Relaxed structures: Nb2TiC3

In Nb2TiC3, one C atom in 18 (site 1 of 2) was replaced by N or O. All runs used one cell of 36 atoms, in which the atoms and the lattice relaxed.

Nb2TiC3 (C2/m), relaxed in r2SCAN+rVV10:
{"group": "C2/m", "cell": {"a": 5.421, "b": 9.389, "c": 5.428, "beta": 109.61}, "sites": [["C", "4i", 0.2444, 0.5, 0.2464], ["C", "8j", 0.2493, 0.3314, 0.7546], ["Nb", "2a", 0, 0, 0], ["Nb", "2d", 0, 0.5, 0.5], ["Nb", "4h", 0, 0.1684, 0.5], ["Ti", "4g", 0, 0.3333, 0]]}

Nb2TiC3 (C2/m), relaxed in HISS:
{"group": "C2/m", "cell": {"a": 5.381, "b": 9.317, "c": 5.387, "beta": 109.65}, "sites": [["C", "4i", 0.2438, 0.5, 0.2464], ["C", "8j", 0.2491, 0.3311, 0.755], ["Nb", "2a", 0, 0, 0], ["Nb", "2d", 0, 0.5, 0.5], ["Nb", "4h", 0, 0.1687, 0.5], ["Ti", "4g", 0, 0.3331, 0]]}

Nb2TiC3 (C2/m), relaxed in HSE06:
{"group": "C2/m", "cell": {"a": 5.395, "b": 9.345, "c": 5.405, "beta": 109.64}, "sites": [["C", "4i", 0.2439, 0.5, 0.2463], ["C", "8j", 0.2491, 0.3312, 0.7549], ["Nb", "2a", 0, 0, 0], ["Nb", "2d", 0, 0.5, 0.5], ["Nb", "4h", 0, 0.1686, 0.5], ["Ti", "4g", 0, 0.3332, 0]]}

N substituting for C (site 1 of 2) in Nb2TiC3 (C2/m), 1 in 18, relaxed in r2SCAN:
36
Lattice="-0.9065 -4.6988 -5.1137 -0.9065 4.6988 -5.1137 7.233 0 -5.1346" pbc="T T T"
Nb 5.414 0 -15.356
Nb 1.812 0 -12.794
C 5.409 -3.107 -11.501
C 0.016 0 -11.497
N 5.449 0 -11.505
C 5.409 3.107 -11.501
Nb 3.581 0 -10.191
C 1.817 -3.119 -8.979
C 4.537 -1.591 -8.987
C 1.78 0 -8.982
C 4.537 1.591 -8.987
C 1.817 3.119 -8.979
Nb -0.006 -3.114 -7.67
Nb 5.409 -3.094 -7.7
Nb 2.708 -1.584 -7.674
Nb 0.048 0 -7.715
Nb 5.432 0 -7.69
Nb 2.708 1.584 -7.674
Nb -0.006 3.114 -7.67
Nb 5.409 3.094 -7.7
C 3.609 -3.117 -6.38
C 0.883 -1.582 -6.373
C 3.64 0 -6.38
C 0.883 1.582 -6.373
C 3.609 3.117 -6.38
Ti 1.807 -3.127 -5.129
Ti -0.898 -1.574 -5.114
Ti 4.519 -1.567 -5.131
Nb 1.797 0 -5.118
Ti -0.898 1.574 -5.114
Ti 4.519 1.567 -5.131
Ti 1.807 3.127 -5.129
C 0.004 -3.111 -3.861
C -0.028 0 -3.862
C 5.407 0 -3.861
C 0.004 3.111 -3.861

N substituting for C (site 1 of 2) in Nb2TiC3 (C2/m), 1 in 18, relaxed in PBEsol:
36
Lattice="-0.8999 -4.664 -5.0763 -0.8999 4.664 -5.0763 7.1803 0 -5.097" pbc="T T T"
Nb 1.794 0 -12.698
C 5.369 -3.085 -11.415
C 0.017 0 -11.409
N 5.41 0 -11.416
C 5.369 3.085 -11.415
Nb 3.566 0 -10.132
C 1.804 -3.094 -8.916
C 4.503 -1.579 -8.923
C 1.768 0 -8.917
C 4.503 1.579 -8.923
C 1.804 3.094 -8.916
Nb -0.004 -3.096 -7.615
Nb 5.376 -3.083 -7.642
Nb 2.69 -1.566 -7.62
Nb 0.029 0 -7.649
Nb 5.388 0 -7.631
Nb 2.69 1.566 -7.62
Nb -0.004 3.096 -7.615
Nb 5.376 3.083 -7.642
C 3.581 -3.093 -6.333
C 0.878 -1.571 -6.325
C 3.613 0 -6.332
C 0.878 1.571 -6.325
C 3.581 3.093 -6.333
Ti 1.793 -3.107 -5.086
Ti -0.895 -1.56 -5.075
Ti 4.486 -1.556 -5.091
Nb 1.788 0 -5.083
Nb 7.178 0 -5.095
Ti -0.895 1.56 -5.075
Ti 4.486 1.556 -5.091
Ti 1.793 3.107 -5.086
C 0.005 -3.086 -3.836
C -0.028 0 -3.835
C 5.365 0 -3.838
C 0.005 3.086 -3.836

N substituting for C (site 1 of 2) in Nb2TiC3 (C2/m), 1 in 18, relaxed in r2SCAN+rVV10:
36
Lattice="-0.9053 -4.6909 -5.1055 -0.9053 4.6909 -5.1055 7.221 0 -5.126" pbc="T T T"
Nb 5.405 0 -15.331
Nb 1.808 0 -12.773
C 5.4 -3.101 -11.481
C 0.016 0 -11.478
N 5.44 0 -11.485
C 5.4 3.101 -11.481
Nb 3.577 0 -10.177
C 1.814 -3.113 -8.966
C 4.53 -1.588 -8.974
C 1.776 0 -8.968
C 4.53 1.588 -8.974
C 1.814 3.113 -8.966
Nb -0.006 -3.11 -7.658
Nb 5.401 -3.091 -7.687
Nb 2.704 -1.58 -7.662
Nb 0.045 0 -7.701
Nb 5.422 0 -7.677
Nb 2.704 1.58 -7.662
Nb -0.006 3.11 -7.658
Nb 5.401 3.091 -7.687
C 3.602 -3.111 -6.369
C 0.881 -1.58 -6.362
C 3.634 0 -6.369
C 0.881 1.58 -6.362
C 3.602 3.111 -6.369
Ti 1.804 -3.122 -5.12
Ti -0.898 -1.571 -5.106
Ti 4.511 -1.564 -5.122
Nb 1.794 0 -5.11
Ti -0.898 1.571 -5.106
Ti 4.511 1.564 -5.122
Ti 1.804 3.122 -5.12
C 0.004 -3.105 -3.856
C -0.029 0 -3.857
C 5.397 0 -3.855
C 0.004 3.105 -3.856

N substituting for C (site 1 of 2) in Nb2TiC3 (C2/m), 1 in 18, relaxed in HISS:
36
Lattice="-0.8994 -4.6566 -5.0671 -0.8994 4.6566 -5.0671 7.1642 0 -5.0857" pbc="T T T"
Nb 5.351 0 -15.207
Nb 1.8 0 -12.684
C 5.354 -3.074 -11.389
C 0.016 0 -11.392
N 5.399 0 -11.402
C 5.354 3.074 -11.389
Nb 3.543 0 -10.089
C 1.8 -3.088 -8.898
C 4.496 -1.58 -8.909
C 1.755 0 -8.903
C 4.496 1.58 -8.909
C 1.8 3.088 -8.898
Nb -0.011 -3.084 -7.596
Nb 5.349 -3.06 -7.626
Nb 2.68 -1.571 -7.602
Nb 0.056 0 -7.643
Nb 5.388 0 -7.625
Nb 2.68 1.571 -7.602
Nb -0.011 3.084 -7.596
Nb 5.349 3.06 -7.626
C 3.57 -3.086 -6.315
C 0.87 -1.572 -6.309
C 3.608 0 -6.321
C 0.87 1.572 -6.309
C 3.57 3.086 -6.315
Ti 1.792 -3.095 -5.088
Ti -0.888 -1.563 -5.07
Ti 4.478 -1.554 -5.087
Nb 1.77 0 -5.065
Ti -0.888 1.563 -5.07
Ti 4.478 1.554 -5.087
Ti 1.792 3.095 -5.088
C 0.006 -3.081 -3.828
C -0.033 0 -3.828
C 5.35 0 -3.824
C 0.006 3.081 -3.828

N substituting for C (site 1 of 2) in Nb2TiC3 (C2/m), 1 in 18, relaxed in HSE06:
36
Lattice="-0.901 -4.6698 -5.0827 -0.901 4.6698 -5.0827 7.1854 0 -5.1027" pbc="T T T"
Nb 5.373 0 -15.258
Nb 1.804 0 -12.72
C 5.371 -3.085 -11.427
C 0.017 0 -11.427
N 5.416 0 -11.436
C 5.371 3.085 -11.427
Nb 3.556 0 -10.126
C 1.807 -3.098 -8.926
C 4.509 -1.583 -8.935
C 1.764 0 -8.93
C 4.509 1.583 -8.935
C 1.807 3.098 -8.926
Nb 5.37 -3.074 -7.651
Nb 0.052 0 -7.667
Nb 5.37 3.074 -7.651
Nb -0.008 -3.094 -7.62
Nb 2.689 -1.573 -7.626
Nb 5.401 0 -7.647
Nb 2.689 1.573 -7.626
Nb -0.008 3.094 -7.62
C 3.582 -3.095 -6.338
C 0.875 -1.575 -6.33
C 3.619 0 -6.341
C 0.875 1.575 -6.33
C 3.582 3.095 -6.338
Ti 1.797 -3.107 -5.101
Ti -0.891 -1.566 -5.085
Ti 4.491 -1.558 -5.101
Nb 1.779 0 -5.083
Ti -0.891 1.566 -5.085
Ti 4.491 1.558 -5.101
Ti 1.797 3.107 -5.101
C 0.005 -3.09 -3.84
C -0.031 0 -3.84
C 5.367 0 -3.838
C 0.005 3.09 -3.84

O substituting for C (site 1 of 2) in Nb2TiC3 (C2/m), 1 in 18, relaxed in r2SCAN:
36
Lattice="-0.9087 -4.7068 -5.1213 -0.9087 4.7068 -5.1213 7.2357 0 -5.1396" pbc="T T T"
Nb 5.397 0 -15.362
Nb 1.832 0 -12.816
C 5.408 -3.105 -11.514
C 2.704 -1.579 -11.504
C 0.009 0 -11.519
O 5.46 0 -11.517
C 2.704 1.579 -11.504
C 5.408 3.105 -11.514
Nb 3.541 0 -10.145
C 4.537 -1.594 -9.006
C 1.776 0 -9.001
C 4.537 1.594 -9.006
Nb 0.098 0 -7.763
Nb -0.014 -3.117 -7.669
Nb 5.368 -3.038 -7.748
Nb 2.705 -1.59 -7.673
Nb 5.45 0 -7.711
Nb 2.705 1.59 -7.673
Nb 5.368 3.038 -7.748
Nb -0.014 3.117 -7.669
C 0.879 -1.584 -6.379
C 3.639 0 -6.383
C 0.879 1.584 -6.379
Ti 1.807 -3.12 -5.155
Ti 4.519 -1.571 -5.155
Ti 4.519 1.571 -5.155
Ti 1.807 3.12 -5.155
Ti -0.864 -1.626 -5.091
Nb 1.781 0 -5.115
Ti -0.864 1.626 -5.091
C 0.003 -3.118 -3.866
C 2.723 -1.577 -3.866
C -0.029 0 -3.872
C 5.412 0 -3.856
C 2.723 1.577 -3.866
C 0.003 3.118 -3.866

O substituting for C (site 1 of 2) in Nb2TiC3 (C2/m), 1 in 18, relaxed in PBEsol:
36
Lattice="-0.9034 -4.6713 -5.0841 -0.9034 4.6713 -5.0841 7.1806 0 -5.0999" pbc="T T T"
Nb 5.36 0 -15.255
Nb 1.804 0 -12.716
C 5.364 -3.082 -11.428
C 2.679 -1.568 -11.419
C 0.007 0 -11.431
O 5.415 0 -11.429
C 2.679 1.568 -11.419
C 5.364 3.082 -11.428
Nb 3.517 0 -10.089
C 4.5 -1.581 -8.94
C 1.761 0 -8.935
C 4.5 1.581 -8.94
Nb 5.336 -3.032 -7.688
Nb 0.079 0 -7.702
Nb 5.336 3.032 -7.688
Nb -0.015 -3.097 -7.616
Nb 2.686 -1.575 -7.618
Nb 5.396 0 -7.648
Nb 2.686 1.575 -7.618
Nb -0.015 3.097 -7.616
C 0.871 -1.571 -6.332
C 3.611 0 -6.334
C 0.871 1.571 -6.332
Ti 1.79 -3.1 -5.109
Ti -0.865 -1.611 -5.051
Ti 4.485 -1.56 -5.11
Nb 1.773 0 -5.083
Ti -0.865 1.611 -5.051
Ti 4.485 1.56 -5.11
Ti 1.79 3.1 -5.109
C 0.004 -3.094 -3.839
C 2.702 -1.567 -3.84
C -0.03 0 -3.845
C 5.368 0 -3.832
C 2.702 1.567 -3.84
C 0.004 3.094 -3.839

O substituting for C (site 1 of 2) in Nb2TiC3 (C2/m), 1 in 18, relaxed in r2SCAN+rVV10:
36
Lattice="-0.9074 -4.6987 -5.1127 -0.9074 4.6987 -5.1127 7.223 0 -5.1306" pbc="T T T"
Nb 5.389 0 -15.337
Nb 1.826 0 -12.793
C 5.398 -3.099 -11.494
C 2.699 -1.577 -11.483
C 0.009 0 -11.498
O 5.45 0 -11.498
C 2.699 1.577 -11.483
C 5.398 3.099 -11.494
Nb 3.535 0 -10.131
C 4.529 -1.591 -8.991
C 1.772 0 -8.987
C 4.529 1.591 -8.991
Nb -0.014 -3.112 -7.657
Nb 5.361 -3.036 -7.734
Nb 2.701 -1.587 -7.661
Nb 0.095 0 -7.749
Nb 5.438 0 -7.696
Nb 2.701 1.587 -7.661
Nb 5.361 3.036 -7.734
Nb -0.014 3.112 -7.657
C 0.876 -1.581 -6.367
C 3.633 0 -6.372
C 0.876 1.581 -6.367
Ti 1.803 -3.115 -5.144
Ti -0.865 -1.621 -5.082
Ti 4.511 -1.569 -5.145
Nb 1.779 0 -5.107
Ti -0.865 1.621 -5.082
Ti 4.511 1.569 -5.145
Ti 1.803 3.115 -5.144
C 0.003 -3.113 -3.86
C 2.718 -1.575 -3.861
C -0.03 0 -3.867
C 2.718 1.575 -3.861
C 0.003 3.113 -3.86
C 5.403 0 -3.85

O substituting for C (site 1 of 2) in Nb2TiC3 (C2/m), 1 in 18, relaxed in HISS:
36
Lattice="-0.8985 -4.6637 -5.0745 -0.8985 4.6637 -5.0745 7.1722 0 -5.0959" pbc="T T T"
Nb 5.345 0 -15.222
Nb 1.826 0 -12.71
C 5.363 -3.073 -11.405
C 2.68 -1.566 -11.394
C 0.016 0 -11.414
O 5.415 0 -11.424
C 2.68 1.566 -11.394
C 5.363 3.073 -11.405
Nb 3.513 0 -10.043
C 1.804 -3.098 -8.908
C 4.502 -1.583 -8.931
C 1.758 0 -8.924
C 4.502 1.583 -8.931
C 1.804 3.098 -8.908
Nb 5.316 -3.003 -7.675
Nb 0.111 0 -7.685
Nb 5.316 3.003 -7.675
Nb -0.013 -3.088 -7.597
Nb 2.68 -1.575 -7.607
Nb 5.414 0 -7.648
Nb 2.68 1.575 -7.607
Nb -0.013 3.088 -7.597
C 0.871 -1.575 -6.315
C 3.612 0 -6.327
C 0.871 1.575 -6.315
Ti 1.797 -3.085 -5.116
Ti 4.482 -1.556 -5.113
Nb 1.758 0 -5.062
Ti 4.482 1.556 -5.113
Ti 1.797 3.085 -5.116
Ti -0.851 -1.613 -5.049
Ti -0.851 1.613 -5.049
C 0.006 -3.087 -3.834
C -0.032 0 -3.84
C 5.361 0 -3.823
C 0.006 3.087 -3.834

O substituting for C (site 1 of 2) in Nb2TiC3 (C2/m), 1 in 18, relaxed in HSE06:
36
Lattice="-0.9019 -4.6776 -5.0903 -0.9019 4.6776 -5.0903 7.1912 0 -5.1102" pbc="T T T"
Nb 5.361 0 -15.267
Nb 1.828 0 -12.743
O 5.431 0 -11.454
C 5.375 -3.084 -11.441
C 2.686 -1.571 -11.431
C 0.013 0 -11.449
C 2.686 1.571 -11.431
C 5.375 3.084 -11.441
Nb 3.521 0 -10.08
C 4.512 -1.587 -8.956
C 1.764 0 -8.95
C 4.512 1.587 -8.956
C 1.806 -3.108 -8.935
C 1.806 3.108 -8.935
Nb 5.332 -3.016 -7.7
Nb 0.105 0 -7.71
Nb 5.424 0 -7.671
Nb 5.332 3.016 -7.7
Nb -0.014 -3.097 -7.621
Nb 2.687 -1.579 -7.628
Nb 2.687 1.579 -7.628
Nb -0.014 3.097 -7.621
C 0.874 -1.578 -6.336
C 3.62 0 -6.345
C 0.874 1.578 -6.336
Ti 1.799 -3.098 -5.127
Ti -0.856 -1.616 -5.063
Ti 4.493 -1.562 -5.127
Nb 1.764 0 -5.08
Ti -0.856 1.616 -5.063
Ti 4.493 1.562 -5.127
Ti 1.799 3.098 -5.127
C -0.031 0 -3.85
C 0.005 -3.097 -3.845
C 5.376 0 -3.835
C 0.005 3.097 -3.845
